Crystal record: CuAlF6 (P-3)

This crystal was modelled from CuAlF6 (R-3) by rearranging the Al and Cu atoms into a pattern of space group P-3.

Method
Structure relaxed by r2SCAN in the program VASP. Relaxed separately: the machine-learned potential SevenNet-l3i5.

Computing times, on virtual CPUs of a shared Intel Xeon server
Method | k-points | One run
r2SCAN (VASP) | 8×8×3 | not given
r2SCAN (GPAW) | 8×8×3 | 44 min on 8 CPUs
HSE06 (VASP) | 4×4×2 | not given
SevenNet-l3i5 | n/a | 1.9 s on 1 CPU
PBEsol+DMFT (w2dynamics) | 8×8×4 | not given
One run is the wall time to compute the 24-atom cell from scratch, at fixed geometry with those k-points, plus any analysis of its bands, orbitals and charges, which differs between methods. DMFT's k-points and times are for primitive cells, which can have fewer atoms, and one run covers its bands and all the iterations of its loop.

r2SCAN often misses the gap of magnetic compounds like this one. The spins were started parallel, and another order may lie lower.

Structure
Trigonal, P-3 (No. 147), with a = 4.820 Å, c = 12.804 Å
F 6g (0.3341, 0.0659, 0.4190), 6g (0.6263, 0.0077, 0.2564), 6g (0.0355, 0.3336, 0.0853)
Al 2d (2/3, 1/3, 0.3376), 1b (0, 0, 1/2)
Cu 1a (0, 0, 0), 2d (1/3, 2/3, 0.1712)

Al has 6 F at 1.80 to 1.81 Å; Cu has 6 F at 1.88 to 1.89 Å.

Properties
Formation energy (eV/atom): SevenNet-l3i5 gives −2.470
Volume per atom (Å³): SevenNet-l3i5 gives 11.90
Bulk modulus (GPa): SevenNet-l3i5 gives 35

Dynamical mean-field theory (PBEsol+DMFT in w2dynamics; U = 9.4 eV and J = 0.98 eV on Cu d; a static U of 12 eV on F p) describes the paramagnet at 600 K. Such results depend on U and J, and a gap is typically 0.6 eV off. The paramagnet is an insulator, whose states are 39% Cu d just below the gap and 91% just above. It has a gap of about 4.4 eV and unscreened d moments of up to 1.8 μB.

Stability
At 0 K, SevenNet-l3i5 finds no imaginary vibration at the zone centre.